Relaxed structures: BaAgBiSe3

In BaAgBiSe3, a fraction x of the Se atoms was replaced by S. Every composition used one cell of 12 atoms with 6 of these sites, and the atoms and the lattice relaxed.

BaAgBiSe3 (P21/m), relaxed in HISS:
{"group": "P2_1/m", "cell": {"a": 8.824, "b": 4.306, "c": 9.491, "beta": 104.79}, "sites": [["Ag", "2e", 0.0856, 0.75, 0.0879], ["Ba", "2e", 0.197, 0.75, 0.7482], ["Bi", "2e", 0.3261, 0.25, 0.3464], ["Se", "2e", 0.1083, 0.75, 0.3785], ["Se", "2e", 0.2395, 0.25, 0.0189], ["Se", "2e", 0.4441, 0.25, 0.6566]]}

Ba2Ag2Bi2Se5S (Pm), relaxed in PBEsol:
{"group": "Pm", "cell": {"a": 8.676, "b": 4.237, "c": 9.301, "beta": 104.15}, "sites": [["Ag", "1a", 0.9188, 0, 0.9137], ["Ag", "1b", 0.0855, 0.5, 0.0926], ["Ba", "1a", 0.8205, 0, 0.2582], ["Ba", "1b", 0.1856, 0.5, 0.741], ["Bi", "1a", 0.3228, 0, 0.3433], ["Bi", "1b", 0.6697, 0.5, 0.6564], ["S", "1b", 0.1068, 0.5, 0.3737], ["Se", "1a", 0.2425, 0, 0.0164], ["Se", "1a", 0.4389, 0, 0.6637], ["Se", "1a", 0.8939, 0, 0.6205], ["Se", "1b", 0.5558, 0.5, 0.3363], ["Se", "1b", 0.7592, 0.5, 0.9842]]}

Ba2Ag2Bi2Se5S (Pm), relaxed in r2SCAN:
{"group": "Pm", "cell": {"a": 8.8, "b": 4.293, "c": 9.462, "beta": 104.68}, "sites": [["Ag", "1a", 0.9183, 0, 0.9166], ["Ag", "1b", 0.0844, 0.5, 0.089], ["Ba", "1a", 0.817, 0, 0.2586], ["Ba", "1b", 0.1897, 0.5, 0.7412], ["Bi", "1a", 0.3229, 0, 0.3427], ["Bi", "1b", 0.6701, 0.5, 0.6565], ["S", "1b", 0.1096, 0.5, 0.3718], ["Se", "1a", 0.2432, 0, 0.0176], ["Se", "1a", 0.4404, 0, 0.6597], ["Se", "1a", 0.8922, 0, 0.6229], ["Se", "1b", 0.5547, 0.5, 0.3401], ["Se", "1b", 0.7575, 0.5, 0.9833]]}

BaAgBiSeS2 (Pm), relaxed in PBEsol:
{"group": "Pm", "cell": {"a": 8.605, "b": 4.167, "c": 9.121, "beta": 104.78}, "sites": [["Ag", "1a", 0.912, 0, 0.9052], ["Ag", "1b", 0.0879, 0.5, 0.0905], ["Ba", "1a", 0.8038, 0, 0.2454], ["Ba", "1b", 0.2011, 0.5, 0.7542], ["Bi", "1a", 0.3247, 0, 0.3461], ["Bi", "1b", 0.6771, 0.5, 0.6587], ["S", "1a", 0.2298, 0, 0.0182], ["S", "1a", 0.4464, 0, 0.6592], ["S", "1a", 0.8936, 0, 0.6232], ["S", "1b", 0.7697, 0.5, 0.9823], ["Se", "1b", 0.098, 0.5, 0.3846], ["Se", "1b", 0.5559, 0.5, 0.3323]]}

BaAgBiSeS2 (Pm), relaxed in r2SCAN:
{"group": "Pm", "cell": {"a": 8.734, "b": 4.227, "c": 9.261, "beta": 105.24}, "sites": [["Ag", "1a", 0.9133, 0, 0.9097], ["Ag", "1b", 0.0885, 0.5, 0.0872], ["Ba", "1a", 0.8011, 0, 0.2461], ["Ba", "1b", 0.2039, 0.5, 0.7534], ["Bi", "1a", 0.3258, 0, 0.347], ["Bi", "1b", 0.677, 0.5, 0.6591], ["S", "1a", 0.2317, 0, 0.0178], ["S", "1a", 0.4468, 0, 0.6562], ["S", "1a", 0.8888, 0, 0.6254], ["S", "1b", 0.7673, 0.5, 0.9809], ["Se", "1b", 0.1012, 0.5, 0.3818], ["Se", "1b", 0.5546, 0.5, 0.3353]]}

BaAgBiSeS2 (Pm), relaxed in HISS:
{"group": "Pm", "cell": {"a": 8.752, "b": 4.209, "c": 9.212, "beta": 104.95}, "sites": [["Ag", "1a", 0.9127, 0, 0.9087], ["Ag", "1b", 0.0935, 0.5, 0.0902], ["Ba", "1a", 0.8011, 0, 0.2464], ["Ba", "1b", 0.2056, 0.5, 0.7537], ["Bi", "1a", 0.3265, 0, 0.3513], ["Bi", "1b", 0.6771, 0.5, 0.6569], ["S", "1a", 0.2281, 0, 0.0142], ["S", "1a", 0.4449, 0, 0.653], ["S", "1a", 0.8807, 0, 0.6221], ["S", "1b", 0.7719, 0.5, 0.9821], ["Se", "1b", 0.104, 0.5, 0.3838], ["Se", "1b", 0.554, 0.5, 0.3377]]}

Ba2Ag2Bi2SeS5 (Pm), relaxed in PBEsol:
{"group": "Pm", "cell": {"a": 8.438, "b": 4.144, "c": 9.138, "beta": 104.77}, "sites": [["Ag", "1a", 0.91, 0, 0.9047], ["Ag", "1b", 0.0885, 0.5, 0.0906], ["Ba", "1a", 0.7896, 0, 0.2441], ["Ba", "1b", 0.2046, 0.5, 0.7547], ["Bi", "1a", 0.3279, 0, 0.3444], ["Bi", "1b", 0.6784, 0.5, 0.6556], ["S", "1a", 0.2365, 0, 0.019], ["S", "1a", 0.4463, 0, 0.6568], ["S", "1a", 0.8998, 0, 0.6236], ["S", "1b", 0.5579, 0.5, 0.3433], ["S", "1b", 0.7639, 0.5, 0.9802], ["Se", "1b", 0.0966, 0.5, 0.3829]]}

Ba2Ag2Bi2SeS5 (Pm), relaxed in r2SCAN:
{"group": "Pm", "cell": {"a": 8.555, "b": 4.203, "c": 9.286, "beta": 105.33}, "sites": [["Ag", "1a", 0.9105, 0, 0.9091], ["Ag", "1b", 0.0892, 0.5, 0.087], ["Ba", "1a", 0.786, 0, 0.2439], ["Ba", "1b", 0.2076, 0.5, 0.7544], ["Bi", "1a", 0.3281, 0, 0.3456], ["Bi", "1b", 0.6783, 0.5, 0.6552], ["S", "1a", 0.2396, 0, 0.0197], ["S", "1a", 0.4472, 0, 0.6539], ["S", "1a", 0.8957, 0, 0.626], ["S", "1b", 0.5567, 0.5, 0.3464], ["S", "1b", 0.7612, 0.5, 0.9791], ["Se", "1b", 0.0996, 0.5, 0.3798]]}

BaAgBiS3 (P21/m), relaxed in HISS:
{"group": "P2_1/m", "cell": {"a": 8.561, "b": 4.156, "c": 9.156, "beta": 104.9}, "sites": [["Ag", "2e", 0.0927, 0.75, 0.0909], ["Ba", "2e", 0.1981, 0.75, 0.7447], ["Bi", "2e", 0.3271, 0.25, 0.3455], ["S", "2e", 0.1127, 0.75, 0.3775], ["S", "2e", 0.2343, 0.25, 0.0141], ["S", "2e", 0.4433, 0.25, 0.6516]]}
